Relaxed structures: RuCoSn2

Biaxial strain was applied to RuCoSn2 in the (010) plane. Positive strain is tensile. The atoms and the rest of the lattice relaxed, so that the only stress is the imposed one.

RuCoSn2 (P21), -1% biaxial strain in the (010) plane, spin-polarized, relaxed in PBE (Quantum ESPRESSO):
{"group": "P2_1", "cell": {"a": 5.07, "b": 5.195, "c": 5.093, "beta": 90.27}, "sites": [["Co", "2a", 0.3599, 0.8634, 0.3908], ["Ru", "2a", 0.1455, 0.1393, 0.8837], ["Sn", "2a", 0.1669, 0.338, 0.408], ["Sn", "2a", 0.3423, 0.6593, 0.9116]]}

RuCoSn2 (P21), -0.5% biaxial strain in the (010) plane, spin-polarized, relaxed in PBE (Quantum ESPRESSO):
{"group": "P2_1", "cell": {"a": 5.095, "b": 5.17, "c": 5.119, "beta": 90.27}, "sites": [["Co", "2a", 0.3609, 0.863, 0.3904], ["Ru", "2a", 0.1454, 0.1399, 0.883], ["Sn", "2a", 0.1673, 0.338, 0.4076], ["Sn", "2a", 0.3418, 0.6591, 0.912]]}

RuCoSn2 (P21), +0.5% biaxial strain in the (010) plane, spin-polarized, relaxed in PBE (Quantum ESPRESSO):
{"group": "P2_1", "cell": {"a": 5.146, "b": 5.123, "c": 5.17, "beta": 90.27}, "sites": [["Co", "2a", 0.3629, 0.8624, 0.3893], ["Ru", "2a", 0.145, 0.1409, 0.8818], ["Sn", "2a", 0.1683, 0.3381, 0.4071], ["Sn", "2a", 0.3409, 0.6587, 0.9124]]}

RuCoSn2 (P21), +1% biaxial strain in the (010) plane, spin-polarized, relaxed in PBE (Quantum ESPRESSO):
{"group": "P2_1", "cell": {"a": 5.172, "b": 5.101, "c": 5.196, "beta": 90.27}, "sites": [["Co", "2a", 0.3639, 0.8621, 0.3887], ["Ru", "2a", 0.1446, 0.1413, 0.881], ["Sn", "2a", 0.1689, 0.3381, 0.4069], ["Sn", "2a", 0.3405, 0.6585, 0.9126]]}

RuCoSn2 (P21), +1% biaxial strain in the (010) plane, other dimensions held, spin-polarized, relaxed in PBE (Quantum ESPRESSO):
{"group": "P2_1", "cell": {"a": 5.172, "b": 5.147, "c": 5.196, "beta": 90.27}, "sites": [["Co", "2a", 0.3643, 0.8635, 0.3884], ["Ru", "2a", 0.1446, 0.1401, 0.8808], ["Sn", "2a", 0.1683, 0.3376, 0.4071], ["Sn", "2a", 0.3404, 0.6588, 0.9134]]}
